Relaxed structures: Mg14MnBi

One point defect at a time was put into Mg14MnBi: Mg vacancy (next to 2 Bi and 10 Mg); Mn-on-Mg antisite (next to 1 Bi, 10 Mg and 1 Mn); Mn interstitial. The perfect cell has 32 atoms. Its lattice was held, and the atoms relaxed.

A neutral Mg vacancy (next to 2 Bi and 10 Mg) in Mg14MnBi (P-6m2), 32-atom cell, spin-polarized, relaxed in r2SCAN:
{"group": "Amm2", "cell": {"a": 20.583, "b": 6.345, "c": 10.99}, "sites": [["Bi", "2a", 0, 0, 0.3339], ["Bi", "2b", 0.5, 0, 0.3297], ["Mg", "2a", 0, 0, 0.8347], ["Mg", "4c", 0.1264, 0, 0.0006], ["Mg", "4c", 0.1306, 0, 0.5001], ["Mg", "4c", 0.253, 0, 0.8339], ["Mg", "4c", 0.3723, 0, 0.4993], ["Mg", "4c", 0.3765, 0, 0.9994], ["Mg", "4d", 0, 0.2493, 0.084], ["Mg", "4e", 0.5, 0.2492, 0.0785], ["Mg", "8f", 0.131, 0.2492, 0.2514], ["Mg", "8f", 0.2517, 0.2491, 0.084], ["Mg", "8f", 0.3743, 0.25, 0.7505], ["Mn", "4c", 0.252, 0, 0.3333]]}

A neutral Mg vacancy (next to 2 Bi and 10 Mg) in Mg14MnBi (P-6m2), 32-atom cell, spin-polarized, relaxed in PBEsol:
{"group": "Amm2", "cell": {"a": 20.559, "b": 6.293, "c": 10.9}, "sites": [["Bi", "2a", 0, 0, 0.6664], ["Bi", "2b", 0.5, 0, 0.6665], ["Mg", "2a", 0, 0, 0.1666], ["Mg", "4c", 0.1257, 0, 0.9998], ["Mg", "4c", 0.1322, 0, 0.5019], ["Mg", "4c", 0.253, 0, 0.1656], ["Mg", "4c", 0.3708, 0, 0.5024], ["Mg", "4c", 0.3787, 0, 0.0024], ["Mg", "4d", 0, 0.2498, 0.4163], ["Mg", "4e", 0.5, 0.2483, 0.4157], ["Mg", "8f", 0.1326, 0.2468, 0.7484], ["Mg", "8f", 0.2518, 0.2477, 0.917], ["Mg", "8f", 0.3722, 0.2469, 0.7492], ["Mn", "4c", 0.2516, 0, 0.6668]]}

A neutral Mn-on-Mg antisite (next to 1 Bi, 10 Mg and 1 Mn) in Mg14MnBi (P-6m2), 32-atom cell, spin-polarized, relaxed in r2SCAN:
32
Lattice="6.3451 0 0 -3.1726 5.4951 0 0 0 20.5833" pbc="T T T"
Mg 4.751 0.92 0.017
Mg 1.553 0.974 0.08
Mn 0.014 3.656 0.081
Mg 3.106 3.663 0.08
Mg -1.569 2.743 2.479
Mn 1.573 2.755 2.485
Mg 0.013 5.483 2.479
Mg 6.344 0.001 2.564
Bi 0.042 3.639 5.048
Mg 1.604 0.923 5.062
Mg 4.774 0.907 5.135
Mg 3.175 3.644 5.062
Mg -3.149 5.482 7.677
Mg -1.565 2.747 7.774
Mg 1.593 2.744 7.774
Mg 0.011 5.477 7.774
Mg 1.592 0.91 10.272
Mg 4.77 0.91 10.267
Mn 0.006 3.66 10.265
Mg 3.18 3.661 10.272
Mg -1.576 2.75 12.764
Mg 1.582 2.75 12.766
Mg 0.003 5.485 12.764
Mg -3.17 5.494 12.861
Mg 1.577 0.917 15.458
Mg 4.754 0.919 15.466
Bi -0.007 3.668 15.472
Mg 3.167 3.671 15.458
Mg 6.333 0.007 18.059
Mg 1.565 2.76 18.134
Mg 3.149 0.005 18.158
Mg 4.743 2.766 18.158

A neutral Mn-on-Mg antisite (next to 1 Bi, 10 Mg and 1 Mn) in Mg14MnBi (P-6m2), 32-atom cell, spin-polarized, relaxed in PBEsol:
32
Lattice="6.2931 0 0 -3.1466 5.45 0 0 0 20.5587" pbc="T T T"
Mg 4.715 0.911 0.023
Mg 1.521 0.987 0.118
Mn 0.038 3.612 0.117
Mg 3.052 3.639 0.118
Mg -1.537 2.725 2.446
Mg 0.018 5.419 2.446
Mn 1.513 2.76 2.46
Mg 6.282 0.006 2.573
Mg 1.599 0.925 5.018
Bi 0.046 3.607 5.011
Mg 3.145 3.603 5.018
Mg 4.729 0.903 5.132
Mg -3.117 5.433 7.631
Mg -1.537 2.73 7.783
Mg 1.568 2.728 7.773
Mg 0.014 5.416 7.783
Mg 1.573 0.9 10.249
Mg 4.74 0.896 10.246
Mn 0.01 3.628 10.239
Mg 3.154 3.638 10.249
Mg -1.548 2.735 12.715
Mg 1.558 2.734 12.715
Mg 0.004 5.423 12.715
Mg -3.142 5.448 12.863
Mg 1.574 0.909 15.444
Mg 3.147 3.632 15.444
Mg 4.712 0.913 15.459
Bi 0 3.634 15.462
Mg 6.28 0.007 18.042
Mg 1.544 2.742 18.15
Mg -1.576 2.755 18.189
Mg -0.027 5.437 18.189

A neutral Mn interstitial in Mg14MnBi (P-6m2), 32-atom cell, spin-polarized, relaxed in r2SCAN:
33
Lattice="6.3451 0 0 -3.1726 5.4951 0 0 0 20.5833" pbc="T T T"
Mg 1.586 0.909 0.02
Mg 4.777 0.906 0.016
Mn 0.011 3.657 0.021
Mg 3.179 3.669 0.018
Mg -1.546 2.734 2.411
Mg 1.623 2.736 2.414
Mg 0.041 5.478 2.41
Mg -3.134 5.483 2.482
Bi 0.092 3.635 4.931
Mg 1.661 0.856 4.965
Mg 4.834 0.9 5.015
Mg 3.275 3.665 4.968
Mg 1.794 2.644 7.394
Mg 0.06 0.012 7.564
Mg -1.473 2.717 7.6
Mg 0.14 5.452 7.599
Mn 0.404 3.446 9.538
Mg 1.668 0.908 10.046
Mg 3.124 3.662 10
Mg 4.805 1.035 10.42
Mn -0.991 4.082 11.376
Mg 1.398 2.82 12.464
Mg -3.082 5.407 12.891
Mg 3.224 0.11 13.215
Mg 4.627 2.581 13.33
Mg 1.5 0.988 15.544
Mg 3.052 3.694 15.589
Mg 4.728 0.892 15.733
Bi -0.07 3.684 15.716
Mg 3.17 5.492 18.13
Mg 1.572 2.745 18.199
Mg 4.739 2.753 18.218
Mg -0.026 5.494 18.22

A neutral Mn interstitial in Mg14MnBi (P-6m2), 32-atom cell, spin-polarized, relaxed in PBEsol:
33
Lattice="6.2931 0 0 -3.1466 5.45 0 0 0 20.5587" pbc="T T T"
Mg 1.571 0.904 0.003
Mg 4.744 0.906 -0.001
Mg 3.16 3.656 0.001
Mg -1.509 2.729 2.408
Mg 1.595 2.731 2.399
Mg 0.044 5.421 2.409
Mg -3.108 5.448 2.544
Mg 1.673 0.845 5.036
Bi 0.118 3.592 5.012
Mg 3.273 3.632 5.043
Mg 4.778 0.883 5.161
Mg 1.864 2.603 7.497
Mg 0.121 0.051 7.698
Mg -1.436 2.712 7.771
Mg 0.185 5.26 7.938
Mn 0.447 3.1 9.659
Mg 3.019 3.668 10.213
Mg 1.636 0.881 10.261
Mg 4.801 1.074 10.403
Mn -0.68 3.938 10.833
Mg 1.251 2.835 12.54
Mg 3.052 0.104 12.929
Mg 3.106 5.437 12.907
Mg 4.492 2.739 12.968
Mg 4.654 0.938 15.515
Mg 1.482 0.978 15.456
Bi -0.094 3.678 15.538
Mg 3.027 3.671 15.488
Mg 6.271 0.019 18.023
Mg 1.536 2.749 18.148
Mg -1.57 2.757 18.154
Mg -0.022 5.438 18.151
Mn 0.013 3.64 20.556
